Relaxed structures: Hf2RuGe2

In Hf2RuGe2, every Hf atom was replaced by Ti, Zr or Ta. Each began in the structure of Hf2RuGe2, and the atoms and the lattice relaxed within its symmetry.

Hf2RuGe2 (P4/mbm), relaxed in PBEsol (our DFT code):
{"group": "P4/mbm", "cell": {"a": 6.394, "c": 4.092}, "sites": [["Ge", "4h", 0.1379, 0.3621, 0.5], ["Hf", "4g", 0.1724, 0.6724, 0], ["Ru", "2b", 0, 0, 0.5]]}

Hf2RuGe2 (P4/mbm), relaxed in BEEF-vdW (VASP):
{"group": "P4/mbm", "cell": {"a": 6.477, "c": 4.128}, "sites": [["Ge", "4h", 0.1376, 0.3624, 0.5], ["Hf", "4g", 0.1724, 0.6724, 0], ["Ru", "2b", 0, 0, 0.5]]}

Hf2RuGe2 (P4/mbm), relaxed in LDA (VASP):
{"group": "P4/mbm", "cell": {"a": 6.366, "c": 4.059}, "sites": [["Ge", "4h", 0.1383, 0.3617, 0.5], ["Hf", "4g", 0.1721, 0.6721, 0], ["Ru", "2b", 0, 0, 0.5]]}

Hf2RuGe2 (P4/mbm), relaxed in r2SCAN+SOC (our DFT code):
{"group": "P4/mbm", "cell": {"a": 6.417, "c": 4.125}, "sites": [["Ge", "4h", 0.1376, 0.3624, 0.5], ["Hf", "4g", 0.1728, 0.6728, 0], ["Ru", "2b", 0, 0, 0.5]]}

Hf2RuGe2 (P4/mbm), relaxed in HSE06 (our DFT code):
{"group": "P4/mbm", "cell": {"a": 6.401, "c": 4.148}, "sites": [["Ge", "4h", 0.1382, 0.3618, 0.5], ["Hf", "4g", 0.1731, 0.6731, 0], ["Ru", "2b", 0, 0, 0.5]]}

Hf2RuGe2 (P4/mbm), relaxed in HSE12 (our DFT code):
{"group": "P4/mbm", "cell": {"a": 6.389, "c": 4.148}, "sites": [["Ge", "4h", 0.1381, 0.3619, 0.5], ["Hf", "4g", 0.1734, 0.6734, 0], ["Ru", "2b", 0, 0, 0.5]]}

Ti2RuGe2 (P4/mbm), unstable to distortion according to a learned potential, relaxed in PBEsol (our DFT code):
{"group": "P4/mbm", "cell": {"a": 6.315, "c": 3.787}, "sites": [["Ge", "4h", 0.139, 0.361, 0.5], ["Ru", "2b", 0, 0, 0.5], ["Ti", "4g", 0.1672, 0.6672, 0]]}

Ti2RuGe2 (P4/mbm), unstable to distortion according to a learned potential, relaxed in BEEF-vdW (VASP):
{"group": "P4/mbm", "cell": {"a": 6.401, "c": 3.827}, "sites": [["Ge", "4h", 0.139, 0.361, 0.5], ["Ru", "2b", 0, 0, 0.5], ["Ti", "4g", 0.1668, 0.6668, 0]]}

Ti2RuGe2 (P4/mbm), unstable to distortion according to a learned potential, relaxed in r2SCAN+SOC (our DFT code):
{"group": "P4/mbm", "cell": {"a": 6.324, "c": 3.849}, "sites": [["Ge", "4h", 0.139, 0.361, 0.5], ["Ru", "2b", 0, 0, 0.5], ["Ti", "4g", 0.1678, 0.6678, 0]]}

Ti2RuGe2 (P4/mbm), unstable to distortion according to a learned potential, relaxed in HSE06 (our DFT code):
{"group": "P4/mbm", "cell": {"a": 6.273, "c": 3.875}, "sites": [["Ge", "4h", 0.1398, 0.3602, 0.5], ["Ru", "2b", 0, 0, 0.5], ["Ti", "4g", 0.1681, 0.6681, 0]]}

Ti2RuGe2 (P4/mbm), unstable to distortion according to a learned potential, relaxed in HSE12 (our DFT code):
{"group": "P4/mbm", "cell": {"a": 6.252, "c": 3.881}, "sites": [["Ge", "4h", 0.1399, 0.3601, 0.5], ["Ru", "2b", 0, 0, 0.5], ["Ti", "4g", 0.1685, 0.6685, 0]]}

Zr2RuGe2 (P4/mbm), relaxed in PBEsol (our DFT code):
{"group": "P4/mbm", "cell": {"a": 6.442, "c": 4.119}, "sites": [["Ge", "4h", 0.138, 0.362, 0.5], ["Ru", "2b", 0, 0, 0.5], ["Zr", "4g", 0.1722, 0.6722, 0]]}

Zr2RuGe2 (P4/mbm), relaxed in BEEF-vdW (VASP):
{"group": "P4/mbm", "cell": {"a": 6.532, "c": 4.161}, "sites": [["Ge", "4h", 0.1378, 0.3622, 0.5], ["Ru", "2b", 0, 0, 0.5], ["Zr", "4g", 0.1722, 0.6722, 0]]}

Zr2RuGe2 (P4/mbm), relaxed in r2SCAN+SOC (our DFT code):
{"group": "P4/mbm", "cell": {"a": 6.473, "c": 4.169}, "sites": [["Ge", "4h", 0.1379, 0.3621, 0.5], ["Ru", "2b", 0, 0, 0.5], ["Zr", "4g", 0.1727, 0.6727, 0]]}

Zr2RuGe2 (P4/mbm), relaxed in HSE06 (our DFT code):
{"group": "P4/mbm", "cell": {"a": 6.441, "c": 4.168}, "sites": [["Ge", "4h", 0.1384, 0.3616, 0.5], ["Ru", "2b", 0, 0, 0.5], ["Zr", "4g", 0.1728, 0.6728, 0]]}

Zr2RuGe2 (P4/mbm), relaxed in HSE12 (our DFT code):
{"group": "P4/mbm", "cell": {"a": 6.428, "c": 4.17}, "sites": [["Ge", "4h", 0.1384, 0.3616, 0.5], ["Ru", "2b", 0, 0, 0.5], ["Zr", "4g", 0.1731, 0.6731, 0]]}

Ta2RuGe2 (P4/mbm), relaxed in PBEsol (our DFT code):
{"group": "P4/mbm", "cell": {"a": 6.185, "c": 4.104}, "sites": [["Ge", "4h", 0.141, 0.359, 0.5], ["Ru", "2b", 0, 0, 0.5], ["Ta", "4g", 0.1596, 0.6596, 0]]}

Ta2RuGe2 (P4/mbm), relaxed in BEEF-vdW (VASP):
{"group": "P4/mbm", "cell": {"a": 6.262, "c": 4.147}, "sites": [["Ge", "4h", 0.1409, 0.3591, 0.5], ["Ru", "2b", 0, 0, 0.5], ["Ta", "4g", 0.1593, 0.6593, 0]]}

Ta2RuGe2 (P4/mbm), relaxed in LDA (VASP):
{"group": "P4/mbm", "cell": {"a": 6.167, "c": 4.091}, "sites": [["Ge", "4h", 0.1416, 0.3584, 0.5], ["Ru", "2b", 0, 0, 0.5], ["Ta", "4g", 0.1592, 0.6592, 0]]}

Ta2RuGe2 (P4/mbm), relaxed in r2SCAN+SOC (our DFT code):
{"group": "P4/mbm", "cell": {"a": 6.204, "c": 4.129}, "sites": [["Ge", "4h", 0.1407, 0.3593, 0.5], ["Ru", "2b", 0, 0, 0.5], ["Ta", "4g", 0.1593, 0.6593, 0]]}

Ta2RuGe2 (P4/mbm), relaxed in HSE06 (our DFT code):
{"group": "P4/mbm", "cell": {"a": 6.174, "c": 4.148}, "sites": [["Ge", "4h", 0.1411, 0.3589, 0.5], ["Ru", "2b", 0, 0, 0.5], ["Ta", "4g", 0.1585, 0.6585, 0]]}

Ta2RuGe2 (P4/mbm), relaxed in HSE12 (our DFT code):
{"group": "P4/mbm", "cell": {"a": 6.159, "c": 4.149}, "sites": [["Ge", "4h", 0.141, 0.359, 0.5], ["Ru", "2b", 0, 0, 0.5], ["Ta", "4g", 0.1585, 0.6585, 0]]}

Ta2RuGe2 (P4/mbm), held on the lattice of Hf2RuGe2, relaxed in r2SCAN (our DFT code):
{"group": "P4/mbm", "cell": {"a": 6.419, "c": 4.129}, "sites": [["Ge", "4h", 0.1432, 0.3568, 0.5], ["Ru", "2b", 0, 0, 0.5], ["Ta", "4g", 0.1555, 0.6555, 0]]}

Ta2RuGe2 (P4/mbm), held on the lattice of Hf2RuGe2, relaxed in PBEsol (our DFT code):
{"group": "P4/mbm", "cell": {"a": 6.394, "c": 4.092}, "sites": [["Ge", "4h", 0.1432, 0.3568, 0.5], ["Ru", "2b", 0, 0, 0.5], ["Ta", "4g", 0.1564, 0.6564, 0]]}

Ta2RuGe2 (P4/mbm), held on the lattice of Hf2RuGe2, relaxed in BEEF-vdW (VASP):
{"group": "P4/mbm", "cell": {"a": 6.476, "c": 4.128}, "sites": [["Ge", "4h", 0.1432, 0.3568, 0.5], ["Ru", "2b", 0, 0, 0.5], ["Ta", "4g", 0.1559, 0.6559, 0]]}

Ta2RuGe2 (P4/mbm), held on the lattice of Hf2RuGe2, relaxed in r2SCAN+SOC (our DFT code):
{"group": "P4/mbm", "cell": {"a": 6.417, "c": 4.125}, "sites": [["Ge", "4h", 0.143, 0.357, 0.5], ["Ru", "2b", 0, 0, 0.5], ["Ta", "4g", 0.1559, 0.6559, 0]]}

Ta2RuGe2 (P4/mbm), held on the lattice of Hf2RuGe2, relaxed in HSE06 (our DFT code):
{"group": "P4/mbm", "cell": {"a": 6.401, "c": 4.148}, "sites": [["Ge", "4h", 0.1436, 0.3564, 0.5], ["Ru", "2b", 0, 0, 0.5], ["Ta", "4g", 0.1548, 0.6548, 0]]}

Ta2RuGe2 (P4/mbm), held on the lattice of Hf2RuGe2, relaxed in HSE12 (our DFT code):
{"group": "P4/mbm", "cell": {"a": 6.389, "c": 4.148}, "sites": [["Ge", "4h", 0.1434, 0.3566, 0.5], ["Ru", "2b", 0, 0, 0.5], ["Ta", "4g", 0.1548, 0.6548, 0]]}
